Relaxed structures: LiAuSb

Biaxial strain was applied to LiAuSb in the (100) plane. Positive strain is tensile. The atoms and the rest of the lattice relaxed, so that the only stress is the imposed one.

LiAuSb (P4/nmm), unstable to distortion according to a learned potential, relaxed in r2SCAN (VASP):
{"group": "P4/nmm", "origin": 2, "cell": {"a": 4.668, "c": 6.162}, "sites": [["Au", "2b", 0.25, 0.75, 0.5], ["Li", "2a", 0.25, 0.75, 0], ["Sb", "2c", 0.25, 0.25, 0.257]]}

LiAuSb (P4/nmm), unstable to distortion according to a learned potential, relaxed in PBEsol (GPAW):
{"group": "P4/nmm", "origin": 2, "cell": {"a": 4.639, "c": 6.122}, "sites": [["Au", "2b", 0.25, 0.75, 0.5], ["Li", "2a", 0.25, 0.75, 0], ["Sb", "2c", 0.25, 0.25, 0.2568]]}

LiAuSb (P4/nmm), unstable to distortion according to a learned potential, relaxed in BLYP (VASP):
{"group": "P4/nmm", "origin": 2, "cell": {"a": 4.947, "c": 6.064}, "sites": [["Au", "2b", 0.25, 0.75, 0.5], ["Li", "2a", 0.25, 0.75, 0], ["Sb", "2c", 0.25, 0.25, 0.2592]]}

LiAuSb (P4/nmm), -1% biaxial strain in the (100) plane, relaxed in r2SCAN (VASP):
{"group": "Pmmn", "origin": 2, "cell": {"a": 4.622, "b": 4.709, "c": 6.095}, "sites": [["Au", "2a", 0.25, 0.25, 0.5035], ["Li", "2a", 0.25, 0.25, 0.994], ["Sb", "2b", 0.25, 0.75, 0.7451]]}

LiAuSb (P4/nmm), -1% biaxial strain in the (100) plane, relaxed in PBEsol (GPAW):
{"group": "Pmmn", "origin": 2, "cell": {"a": 4.593, "b": 4.675, "c": 6.06}, "sites": [["Au", "2a", 0.25, 0.25, 0.5034], ["Li", "2a", 0.25, 0.25, 0.9955], ["Sb", "2b", 0.25, 0.75, 0.7454]]}

LiAuSb (P4/nmm), -2% biaxial strain in the (100) plane, relaxed in r2SCAN (VASP):
{"group": "Pmmn", "origin": 2, "cell": {"a": 4.575, "b": 4.742, "c": 6.033}, "sites": [["Au", "2a", 0.25, 0.25, 0.5061], ["Li", "2a", 0.25, 0.25, 0.9902], ["Sb", "2b", 0.25, 0.75, 0.7473]]}

LiAuSb (P4/nmm), -2% biaxial strain in the (100) plane, relaxed in PBEsol (GPAW):
{"group": "Pmmn", "origin": 2, "cell": {"a": 4.546, "b": 4.709, "c": 5.999}, "sites": [["Au", "2a", 0.25, 0.25, 0.5062], ["Li", "2a", 0.25, 0.25, 0.9917], ["Sb", "2b", 0.25, 0.75, 0.7476]]}

LiAuSb (P4/nmm), -3% biaxial strain in the (100) plane, relaxed in r2SCAN (VASP):
{"group": "Pmmn", "origin": 2, "cell": {"a": 4.528, "b": 4.774, "c": 5.972}, "sites": [["Au", "2a", 0.25, 0.25, 0.5086], ["Li", "2a", 0.25, 0.25, 0.9893], ["Sb", "2b", 0.25, 0.75, 0.7494]]}

LiAuSb (P4/nmm), -3% biaxial strain in the (100) plane, relaxed in PBEsol (GPAW):
{"group": "Pmmn", "origin": 2, "cell": {"a": 4.5, "b": 4.742, "c": 5.938}, "sites": [["Au", "2a", 0.25, 0.25, 0.5087], ["Li", "2a", 0.25, 0.25, 0.9883], ["Sb", "2b", 0.25, 0.75, 0.7499]]}

LiAuSb (P4/nmm), -3% biaxial strain in the (100) plane, relaxed in BLYP (VASP):
{"group": "Pmmn", "origin": 2, "cell": {"a": 4.798, "b": 5.12, "c": 5.886}, "sites": [["Au", "2a", 0.25, 0.25, 0.5056], ["Li", "2a", 0.25, 0.25, 0.9883], ["Sb", "2b", 0.25, 0.75, 0.7432]]}

LiAuSb (P4/nmm), -3% biaxial strain in the (100) plane, other dimensions held, relaxed in r2SCAN (VASP):
{"group": "Pmmn", "origin": 2, "cell": {"a": 4.528, "b": 4.668, "c": 5.972}, "sites": [["Au", "2a", 0.25, 0.25, 0.5055], ["Li", "2a", 0.25, 0.25, 0.9902], ["Sb", "2b", 0.25, 0.75, 0.7534]]}

LiAuSb (P4/nmm), -3% biaxial strain in the (100) plane, other dimensions held, relaxed in PBEsol (GPAW):
{"group": "Pmmn", "origin": 2, "cell": {"a": 4.5, "b": 4.639, "c": 5.938}, "sites": [["Au", "2a", 0.25, 0.25, 0.5056], ["Li", "2a", 0.25, 0.25, 0.9926], ["Sb", "2b", 0.25, 0.75, 0.7538]]}
